Relaxed structures: TiNiSi2

A uniaxial stress strained TiNiSi2 along [001]. Positive strain is tensile. The atoms and the rest of the lattice relaxed, so that the only stress is the imposed one.

TiNiSi2 (P4/mmm), +0.8% uniaxial strain along [001], relaxed in PBEsol (GPAW):
{"group": "P4/mmm", "cell": {"a": 3.767, "c": 3.529}, "sites": [["Ni", "1d", 0.5, 0.5, 0.5], ["Si", "2f", 0, 0.5, 0], ["Ti", "1b", 0, 0, 0.5]]}

TiNiSi2 (P4/mmm), +1.6% uniaxial strain along [001], relaxed in PBEsol (GPAW):
{"group": "P4/mmm", "cell": {"a": 3.759, "c": 3.557}, "sites": [["Ni", "1d", 0.5, 0.5, 0.5], ["Si", "2f", 0, 0.5, 0], ["Ti", "1b", 0, 0, 0.5]]}

TiNiSi2 (P4/mmm), +2.4% uniaxial strain along [001], relaxed in PBEsol (GPAW):
{"group": "P4/mmm", "cell": {"a": 3.75, "c": 3.585}, "sites": [["Ni", "1d", 0.5, 0.5, 0.5], ["Si", "2f", 0, 0.5, 0], ["Ti", "1b", 0, 0, 0.5]]}

TiNiSi2 (P4/mmm), +2.4% uniaxial strain along [001], other dimensions held, relaxed in PBEsol (GPAW):
{"group": "P4/mmm", "cell": {"a": 3.777, "c": 3.585}, "sites": [["Ni", "1d", 0.5, 0.5, 0.5], ["Si", "2f", 0, 0.5, 0], ["Ti", "1b", 0, 0, 0.5]]}
